Relaxed structures: Ti2CS

In Ti2CS, every S atom was replaced by Al, Ge or In. Each began in the structure of Ti2CS, and the atoms and the lattice relaxed within its symmetry.

Ti2CGe (P63/mmc), held on the lattice of Ti2CS, relaxed in PBEsol:
{"group": "P6_3/mmc", "cell": {"a": 3.166, "c": 11.141}, "sites": [["C", "2a", 0, 0, 0], ["Ge", "2d", "1/3", "2/3", 0.75], ["Ti", "4f", "1/3", "2/3", 0.0942]]}

Ti2CGe (P63/mmc), held on the lattice of Ti2CS, relaxed in r2SCAN:
{"group": "P6_3/mmc", "cell": {"a": 3.203, "c": 11.223}, "sites": [["C", "2a", 0, 0, 0], ["Ge", "2d", "1/3", "2/3", 0.75], ["Ti", "4f", "1/3", "2/3", 0.0949]]}
